Relaxed structures: Mg3CdZn2O6

In Mg3CdZn2O6, one Zn atom in 6 (site 1 of 2) was replaced by Al or Ni. All runs used one cell of 36 atoms, in which the atoms and the lattice relaxed.

Al substituting for Zn (site 1 of 2) in Mg3CdZn2O6 (P3m1), 1 in 6, relaxed in LDA (VASP):
{"group": "P31m", "cell": {"a": 5.651, "c": 15.737}, "sites": [["Al", "1a", 0, 0, 0.1657], ["Cd", "3c", 0, 0.6643, 0.6742], ["Mg", "1a", 0, 0, 0.4892], ["Mg", "1a", 0, 0, 0.8445], ["Mg", "2b", "1/3", "2/3", 0.4867], ["Mg", "2b", "1/3", "2/3", 0.8466], ["Mg", "3c", 0, 0.6692, 0.0021], ["O", "1a", 0, 0, 0.2787], ["O", "1a", 0, 0, 0.6113], ["O", "1a", 0, 0, 0.9701], ["O", "2b", "1/3", "2/3", 0.286], ["O", "2b", "1/3", "2/3", 0.6088], ["O", "2b", "1/3", "2/3", 0.9739], ["O", "3c", 0, 0.6655, 0.8168], ["O", "3c", 0, 0.669, 0.448], ["O", "3c", 0, 0.696, 0.1298], ["Zn", "2b", "1/3", "2/3", 0.1634], ["Zn", "3c", 0, 0.665, 0.3265]]}

Ni substituting for Zn (site 1 of 2) in Mg3CdZn2O6 (P3m1), 1 in 6, spin-polarized, relaxed in LDA (VASP):
{"group": "P31m", "cell": {"a": 5.654, "c": 15.729}, "sites": [["Cd", "3c", 0, 0.6646, 0.6716], ["Mg", "1a", 0, 0, 0.4874], ["Mg", "1a", 0, 0, 0.8452], ["Mg", "2b", "1/3", "2/3", 0.4846], ["Mg", "2b", "1/3", "2/3", 0.8454], ["Mg", "3c", 0, 0.6667, 0.0059], ["Ni", "1a", 0, 0, 0.164], ["O", "1a", 0, 0, 0.2852], ["O", "1a", 0, 0, 0.6105], ["O", "1a", 0, 0, 0.9698], ["O", "2b", "1/3", "2/3", 0.291], ["O", "2b", "1/3", "2/3", 0.6081], ["O", "2b", "1/3", "2/3", 0.9698], ["O", "3c", 0, 0.6665, 0.8113], ["O", "3c", 0, 0.6678, 0.1309], ["O", "3c", 0, 0.6688, 0.4498], ["Zn", "2b", "1/3", "2/3", 0.1673], ["Zn", "3c", 0, 0.6689, 0.3264]]}
